Relaxed structures: LiNbO3

Superlattices of LiNbO3 and LiTaO3 were built with (0001) interfaces. Each has n planes of Nb and then n of Ta, and n was varied. Each stands free: its atoms and lattice relaxed, so the two kinds of layer share one in-plane lattice. The two pure crystals are given unstrained, in the same structure.

Li2TaNbO6 (R3), 1 + 1 superlattice, relaxed in PBEsol (VASP):
{"group": "R3", "cell": {"a": 5.138, "c": 13.794}, "sites": [["Li", "3a", 0, 0, 0.2214], ["Li", "3a", 0, 0, 0.718], ["Nb", "3a", 0, 0, 0.5025], ["O", "9b", 0.0102, 0.629, 0.7685], ["O", "9b", 0.0114, 0.3807, 0.2686], ["Ta", "3a", 0, 0, 0.0031]]}

Li2TaNbO6 (R3), 2 + 2 superlattice, relaxed in PBEsol (VASP):
{"group": "R3", "cell": {"a": 5.138, "c": 27.583}, "sites": [["Li", "3a", 0, 0, 0.1096], ["Li", "3a", 0, 0, 0.3588], ["Li", "3a", 0, 0, 0.6101], ["Li", "3a", 0, 0, 0.8609], ["Nb", "3a", 0, 0, 0.2512], ["Nb", "3a", 0, 0, 0.5013], ["O", "9b", 0.0471, 0.7026, 0.9675], ["O", "9b", 0.0477, 0.3449, 0.7177], ["O", "9b", 0.0477, 0.3434, 0.2175], ["O", "9b", 0.0482, 0.7044, 0.4677], ["Ta", "3a", 0, 0, 0.0015], ["Ta", "3a", 0, 0, 0.7516]]}
